Relaxed structures: MgBeTe4

In MgBeTe4, every Te atom was replaced by S or Se. Each began in the structure of MgBeTe4, and the atoms and the lattice relaxed within its symmetry.

MgBeSe4 (P21/c), held on the lattice of MgBeTe4, relaxed in PBE (VASP):
{"group": "P2_1/c", "cell": {"a": 6.782, "b": 6.842, "c": 6.83, "beta": 90.1}, "sites": [["Be", "2a", 0, 0, 0], ["Mg", "2d", 0.5, 0, 0.5], ["Se", "4e", 0.0864, 0.1149, 0.6096], ["Se", "4e", 0.3751, 0.5892, 0.5964]]}
